Relaxed structures: C14H8Hg2I4S6

Biaxial strain was applied to C14H8Hg2I4S6 in the (001) plane. Positive strain is tensile. The atoms and the rest of the lattice relaxed, so that the only stress is the imposed one.

C14H8Hg2I4S6 (P-1), relaxed in rVV10 (our DFT code):
{"group": "P-1", "cell": {"a": 7.892, "b": 8.14, "c": 10.481, "alpha": 104.99, "beta": 97.88, "gamma": 106.26}, "sites": [["C", "2i", 0.2065, 0.6351, 0.9337], ["C", "2i", 0.2068, 0.4706, 0.9544], ["C", "2i", 0.3145, 0.7998, 0.027], ["C", "2i", 0.3177, 0.4698, 0.0682], ["C", "2i", 0.4252, 0.8, 0.1441], ["C", "2i", 0.4296, 0.6353, 0.1652], ["C", "2i", 0.4519, 0.3499, 0.7131], ["H", "2i", 0.1187, 0.6337, 0.8434], ["H", "2i", 0.1193, 0.344, 0.8795], ["H", "2i", 0.3103, 0.9254, 0.0103], ["H", "2i", 0.3197, 0.3438, 0.0855], ["Hg", "2i", 0.1778, 0.3708, 0.4379], ["I", "2i", 0.0677, 0.079, 0.2063], ["I", "2i", 0.1283, 0.7007, 0.4017], ["S", "2i", 0.3335, 0.1333, 0.6101], ["S", "2i", 0.4237, 0.5266, 0.6644], ["S", "2i", 0.4431, 0.0006, 0.7283]]}

C14H8Hg2I4S6 (P-1), relaxed in r2SCAN+D3(BJ) (our DFT code):
{"group": "P-1", "cell": {"a": 7.885, "b": 8.218, "c": 10.49, "alpha": 105.5, "beta": 98.35, "gamma": 105.48}, "sites": [["C", "2i", 0.2063, 0.6328, 0.9374], ["C", "2i", 0.2099, 0.4716, 0.9577], ["C", "2i", 0.3119, 0.7954, 0.0306], ["C", "2i", 0.3215, 0.472, 0.0714], ["C", "2i", 0.4238, 0.7969, 0.1474], ["C", "2i", 0.431, 0.6355, 0.1682], ["C", "2i", 0.4493, 0.3474, 0.7099], ["H", "2i", 0.118, 0.6303, 0.8472], ["H", "2i", 0.1243, 0.3468, 0.8826], ["H", "2i", 0.3055, 0.9185, 0.0144], ["H", "2i", 0.3263, 0.3489, 0.0884], ["Hg", "2i", 0.1782, 0.3731, 0.4407], ["I", "2i", 0.0708, 0.0887, 0.2137], ["I", "2i", 0.1278, 0.6945, 0.4058], ["S", "2i", 0.3336, 0.1339, 0.6089], ["S", "2i", 0.4185, 0.5199, 0.6614], ["S", "2i", 0.4451, 0.0071, 0.7262]]}

C14H8Hg2I4S6 (P-1), +0.75% biaxial strain in the (001) plane, relaxed in HSE06+D3 (VASP):
{"group": "P-1", "cell": {"a": 8.187, "b": 8.412, "c": 10.476, "alpha": 105.87, "beta": 98.85, "gamma": 105.05}, "sites": [["C", "2i", 0.2037, 0.6284, 0.9426], ["C", "2i", 0.2091, 0.4728, 0.9653], ["C", "2i", 0.3105, 0.7883, 0.0317], ["C", "2i", 0.3231, 0.4768, 0.0776], ["C", "2i", 0.4257, 0.7932, 0.1469], ["C", "2i", 0.4338, 0.638, 0.1703], ["C", "2i", 0.4435, 0.3413, 0.709], ["H", "2i", 0.1128, 0.6231, 0.8536], ["H", "2i", 0.1224, 0.3495, 0.8933], ["H", "2i", 0.303, 0.9071, 0.0135], ["H", "2i", 0.3285, 0.3579, 0.0968], ["Hg", "2i", 0.1677, 0.373, 0.4422], ["I", "2i", 0.0775, 0.0954, 0.2149], ["I", "2i", 0.1275, 0.6895, 0.411], ["S", "2i", 0.3285, 0.1321, 0.6146], ["S", "2i", 0.4112, 0.5066, 0.6592], ["S", "2i", 0.4397, 0.0142, 0.7328]]}

C14H8Hg2I4S6 (P-1), +0.75% biaxial strain in the (001) plane, relaxed in rVV10 (our DFT code):
{"group": "P-1", "cell": {"a": 7.945, "b": 8.198, "c": 10.413, "alpha": 105.0, "beta": 97.86, "gamma": 106.22}, "sites": [["C", "2i", 0.2031, 0.633, 0.9317], ["C", "2i", 0.2044, 0.4702, 0.953], ["C", "2i", 0.3112, 0.7968, 0.0245], ["C", "2i", 0.3164, 0.4702, 0.067], ["C", "2i", 0.4231, 0.7979, 0.1417], ["C", "2i", 0.4283, 0.6348, 0.1635], ["C", "2i", 0.4524, 0.3497, 0.7145], ["H", "2i", 0.1143, 0.631, 0.8413], ["H", "2i", 0.1169, 0.3442, 0.8784], ["H", "2i", 0.3062, 0.9212, 0.0073], ["H", "2i", 0.319, 0.3454, 0.0847], ["Hg", "2i", 0.1774, 0.3711, 0.4387], ["I", "2i", 0.0704, 0.0799, 0.2068], ["I", "2i", 0.1309, 0.7011, 0.4043], ["S", "2i", 0.3336, 0.1342, 0.6124], ["S", "2i", 0.4239, 0.5247, 0.6652], ["S", "2i", 0.4441, 0.0035, 0.7315]]}

C14H8Hg2I4S6 (P-1), +0.75% biaxial strain in the (001) plane, relaxed in r2SCAN+D3(BJ) (our DFT code):
{"group": "P-1", "cell": {"a": 7.942, "b": 8.273, "c": 10.43, "alpha": 105.49, "beta": 98.25, "gamma": 105.44}, "sites": [["C", "2i", 0.2042, 0.6311, 0.9375], ["C", "2i", 0.2091, 0.4714, 0.9583], ["C", "2i", 0.3099, 0.7929, 0.03], ["C", "2i", 0.3218, 0.4726, 0.0718], ["C", "2i", 0.423, 0.7951, 0.1466], ["C", "2i", 0.4313, 0.6354, 0.168], ["C", "2i", 0.4484, 0.347, 0.7102], ["H", "2i", 0.1149, 0.6279, 0.8475], ["H", "2i", 0.1235, 0.3471, 0.8838], ["H", "2i", 0.3027, 0.9147, 0.0133], ["H", "2i", 0.3275, 0.3507, 0.0893], ["Hg", "2i", 0.177, 0.3733, 0.4407], ["I", "2i", 0.0725, 0.0901, 0.2134], ["I", "2i", 0.1291, 0.6942, 0.4072], ["S", "2i", 0.3328, 0.1346, 0.6101], ["S", "2i", 0.4171, 0.5181, 0.6612], ["S", "2i", 0.4454, 0.0097, 0.7279]]}

C14H8Hg2I4S6 (P-1), +1.5% biaxial strain in the (001) plane, relaxed in HSE06+D3 (VASP):
{"group": "P-1", "cell": {"a": 8.248, "b": 8.474, "c": 10.413, "alpha": 106.03, "beta": 98.85, "gamma": 105.05}, "sites": [["C", "2i", 0.2021, 0.6283, 0.9418], ["C", "2i", 0.2077, 0.4737, 0.9642], ["C", "2i", 0.309, 0.7871, 0.0313], ["C", "2i", 0.3219, 0.4776, 0.0764], ["C", "2i", 0.4245, 0.792, 0.1465], ["C", "2i", 0.4328, 0.6378, 0.1696], ["C", "2i", 0.4443, 0.3416, 0.7095], ["H", "2i", 0.1109, 0.6231, 0.8528], ["H", "2i", 0.1209, 0.3513, 0.8919], ["H", "2i", 0.3014, 0.9053, 0.0135], ["H", "2i", 0.3273, 0.3594, 0.0953], ["Hg", "2i", 0.1685, 0.3747, 0.4427], ["I", "2i", 0.0779, 0.0966, 0.2147], ["I", "2i", 0.1284, 0.6889, 0.4125], ["S", "2i", 0.3291, 0.1337, 0.6148], ["S", "2i", 0.412, 0.506, 0.6601], ["S", "2i", 0.4406, 0.0166, 0.7328]]}

C14H8Hg2I4S6 (P-1), +1.5% biaxial strain in the (001) plane, relaxed in rVV10 (our DFT code):
{"group": "P-1", "cell": {"a": 8.004, "b": 8.259, "c": 10.336, "alpha": 105.09, "beta": 97.69, "gamma": 106.22}, "sites": [["C", "2i", 0.2017, 0.6323, 0.9322], ["C", "2i", 0.2038, 0.4709, 0.9538], ["C", "2i", 0.3098, 0.7952, 0.0246], ["C", "2i", 0.3166, 0.4716, 0.0677], ["C", "2i", 0.4227, 0.7969, 0.1419], ["C", "2i", 0.4287, 0.6354, 0.1638], ["C", "2i", 0.4514, 0.3487, 0.7141], ["H", "2i", 0.1123, 0.6297, 0.8418], ["H", "2i", 0.1162, 0.3456, 0.8795], ["H", "2i", 0.3044, 0.9184, 0.0073], ["H", "2i", 0.3197, 0.348, 0.0858], ["Hg", "2i", 0.1764, 0.3716, 0.4387], ["I", "2i", 0.0715, 0.081, 0.2065], ["I", "2i", 0.1319, 0.7003, 0.4047], ["S", "2i", 0.3328, 0.1344, 0.6122], ["S", "2i", 0.4224, 0.5226, 0.6651], ["S", "2i", 0.4442, 0.0055, 0.7316]]}

C14H8Hg2I4S6 (P-1), +1.5% biaxial strain in the (001) plane, relaxed in r2SCAN+D3(BJ) (our DFT code):
{"group": "P-1", "cell": {"a": 8.001, "b": 8.334, "c": 10.363, "alpha": 105.53, "beta": 98.15, "gamma": 105.44}, "sites": [["C", "2i", 0.2025, 0.6312, 0.9375], ["C", "2i", 0.2081, 0.473, 0.9585], ["C", "2i", 0.3083, 0.792, 0.0296], ["C", "2i", 0.3217, 0.4747, 0.0718], ["C", "2i", 0.4224, 0.7947, 0.146], ["C", "2i", 0.4313, 0.6364, 0.1676], ["C", "2i", 0.4477, 0.3457, 0.7105], ["H", "2i", 0.1125, 0.6277, 0.8476], ["H", "2i", 0.1224, 0.3494, 0.8842], ["H", "2i", 0.3005, 0.9128, 0.0127], ["H", "2i", 0.3279, 0.3539, 0.0895], ["Hg", "2i", 0.1761, 0.3736, 0.4413], ["I", "2i", 0.0741, 0.092, 0.213], ["I", "2i", 0.1306, 0.6935, 0.4082], ["S", "2i", 0.3321, 0.1347, 0.6108], ["S", "2i", 0.4162, 0.5156, 0.6617], ["S", "2i", 0.4454, 0.0112, 0.7289]]}

C14H8Hg2I4S6 (P-1), +2.25% biaxial strain in the (001) plane, relaxed in HSE06+D3 (VASP):
{"group": "P-1", "cell": {"a": 8.309, "b": 8.537, "c": 10.339, "alpha": 105.97, "beta": 98.68, "gamma": 105.05}, "sites": [["C", "2i", 0.1995, 0.6255, 0.9433], ["C", "2i", 0.2072, 0.4729, 0.9664], ["C", "2i", 0.3063, 0.7836, 0.0314], ["C", "2i", 0.3231, 0.478, 0.0782], ["C", "2i", 0.4238, 0.7897, 0.146], ["C", "2i", 0.4338, 0.6375, 0.17], ["C", "2i", 0.4418, 0.341, 0.7096], ["H", "2i", 0.107, 0.6194, 0.8548], ["H", "2i", 0.1206, 0.3509, 0.8952], ["H", "2i", 0.2972, 0.9002, 0.0129], ["H", "2i", 0.3301, 0.3613, 0.0977], ["Hg", "2i", 0.1646, 0.3731, 0.4427], ["I", "2i", 0.0789, 0.098, 0.2136], ["I", "2i", 0.1296, 0.6881, 0.4133], ["S", "2i", 0.3269, 0.1343, 0.6166], ["S", "2i", 0.4085, 0.5035, 0.6596], ["S", "2i", 0.4407, 0.0197, 0.7352]]}

C14H8Hg2I4S6 (P-1), +2.25% biaxial strain in the (001) plane, relaxed in rVV10 (our DFT code):
{"group": "P-1", "cell": {"a": 8.063, "b": 8.32, "c": 10.267, "alpha": 105.25, "beta": 97.55, "gamma": 106.22}, "sites": [["C", "2i", 0.1999, 0.6321, 0.9323], ["C", "2i", 0.2027, 0.4721, 0.9539], ["C", "2i", 0.3082, 0.7941, 0.0246], ["C", "2i", 0.3162, 0.4732, 0.0677], ["C", "2i", 0.4219, 0.7963, 0.1417], ["C", "2i", 0.4283, 0.6362, 0.1637], ["C", "2i", 0.4512, 0.3476, 0.7142], ["H", "2i", 0.11, 0.6292, 0.842], ["H", "2i", 0.1149, 0.3474, 0.8797], ["H", "2i", 0.3024, 0.9163, 0.0073], ["H", "2i", 0.3197, 0.3507, 0.0858], ["Hg", "2i", 0.1758, 0.3717, 0.4394], ["I", "2i", 0.0724, 0.0823, 0.2059], ["I", "2i", 0.1331, 0.699, 0.4059], ["S", "2i", 0.3327, 0.1345, 0.6122], ["S", "2i", 0.4221, 0.5203, 0.6655], ["S", "2i", 0.4447, 0.007, 0.7319]]}

C14H8Hg2I4S6 (P-1), +2.25% biaxial strain in the (001) plane, relaxed in r2SCAN+D3(BJ) (our DFT code):
{"group": "P-1", "cell": {"a": 8.06, "b": 8.396, "c": 10.299, "alpha": 105.66, "beta": 98.01, "gamma": 105.44}, "sites": [["C", "2i", 0.2017, 0.6306, 0.938], ["C", "2i", 0.2077, 0.4737, 0.9591], ["C", "2i", 0.3078, 0.7905, 0.0298], ["C", "2i", 0.3218, 0.4758, 0.0724], ["C", "2i", 0.4225, 0.7936, 0.1462], ["C", "2i", 0.4317, 0.6367, 0.168], ["C", "2i", 0.4469, 0.3452, 0.7102], ["H", "2i", 0.1114, 0.6268, 0.8481], ["H", "2i", 0.1218, 0.3508, 0.8851], ["H", "2i", 0.2999, 0.9102, 0.0129], ["H", "2i", 0.3282, 0.356, 0.0902], ["Hg", "2i", 0.1747, 0.3738, 0.4415], ["I", "2i", 0.0752, 0.093, 0.2124], ["I", "2i", 0.1311, 0.6924, 0.4088], ["S", "2i", 0.3313, 0.1353, 0.6107], ["S", "2i", 0.4153, 0.5139, 0.6616], ["S", "2i", 0.4448, 0.0133, 0.729]]}

C14H8Hg2I4S6 (P-1), +2.25% biaxial strain in the (001) plane, other dimensions held, relaxed in HSE06+D3 (VASP):
{"group": "P-1", "cell": {"a": 8.31, "b": 8.537, "c": 10.578, "alpha": 106.21, "beta": 99.21, "gamma": 105.05}, "sites": [["C", "2i", 0.2041, 0.6275, 0.946], ["C", "2i", 0.2108, 0.4743, 0.9679], ["C", "2i", 0.31, 0.786, 0.035], ["C", "2i", 0.3249, 0.4793, 0.0792], ["C", "2i", 0.4259, 0.7919, 0.1489], ["C", "2i", 0.4349, 0.6391, 0.1717], ["C", "2i", 0.442, 0.3393, 0.7086], ["H", "2i", 0.1129, 0.6214, 0.8578], ["H", "2i", 0.1249, 0.352, 0.8961], ["H", "2i", 0.3017, 0.9031, 0.0176], ["H", "2i", 0.331, 0.3622, 0.0978], ["Hg", "2i", 0.1643, 0.3713, 0.4452], ["I", "2i", 0.0782, 0.0983, 0.2171], ["I", "2i", 0.1278, 0.6849, 0.4132], ["S", "2i", 0.3274, 0.132, 0.6151], ["S", "2i", 0.4094, 0.502, 0.6597], ["S", "2i", 0.4393, 0.017, 0.732]]}

C14H8Hg2I4S6 (P-1), +2.25% biaxial strain in the (001) plane, other dimensions held, relaxed in rVV10 (our DFT code):
{"group": "P-1", "cell": {"a": 8.064, "b": 8.32, "c": 10.516, "alpha": 105.24, "beta": 98.12, "gamma": 106.22}, "sites": [["C", "2i", 0.2041, 0.6312, 0.9362], ["C", "2i", 0.2075, 0.4709, 0.9568], ["C", "2i", 0.31, 0.7934, 0.029], ["C", "2i", 0.3189, 0.4722, 0.0701], ["C", "2i", 0.4219, 0.7957, 0.1453], ["C", "2i", 0.4289, 0.6354, 0.1665], ["C", "2i", 0.452, 0.3479, 0.7123], ["H", "2i", 0.1157, 0.6281, 0.8464], ["H", "2i", 0.1217, 0.346, 0.8823], ["H", "2i", 0.3037, 0.9158, 0.0127], ["H", "2i", 0.3226, 0.3495, 0.0874], ["Hg", "2i", 0.1751, 0.3708, 0.4402], ["I", "2i", 0.0705, 0.0836, 0.2088], ["I", "2i", 0.1303, 0.6971, 0.4056], ["S", "2i", 0.3351, 0.1343, 0.6108], ["S", "2i", 0.4222, 0.52, 0.664], ["S", "2i", 0.4465, 0.0072, 0.729]]}

C14H8Hg2I4S6 (P-1), +2.25% biaxial strain in the (001) plane, other dimensions held, relaxed in r2SCAN+D3(BJ) (our DFT code):
{"group": "P-1", "cell": {"a": 8.061, "b": 8.396, "c": 10.534, "alpha": 105.84, "beta": 98.52, "gamma": 105.44}, "sites": [["C", "2i", 0.2052, 0.631, 0.9409], ["C", "2i", 0.2106, 0.4736, 0.9609], ["C", "2i", 0.3098, 0.7912, 0.0334], ["C", "2i", 0.3226, 0.4756, 0.0736], ["C", "2i", 0.4227, 0.7941, 0.1489], ["C", "2i", 0.4314, 0.6368, 0.1696], ["C", "2i", 0.4483, 0.345, 0.7095], ["H", "2i", 0.1164, 0.6272, 0.8515], ["H", "2i", 0.1258, 0.3504, 0.8864], ["H", "2i", 0.3023, 0.9113, 0.0175], ["H", "2i", 0.3283, 0.3554, 0.0905], ["Hg", "2i", 0.1752, 0.3731, 0.4439], ["I", "2i", 0.0741, 0.094, 0.216], ["I", "2i", 0.1292, 0.6897, 0.4089], ["S", "2i", 0.3334, 0.1345, 0.6098], ["S", "2i", 0.4168, 0.5135, 0.6617], ["S", "2i", 0.4457, 0.0123, 0.7265]]}
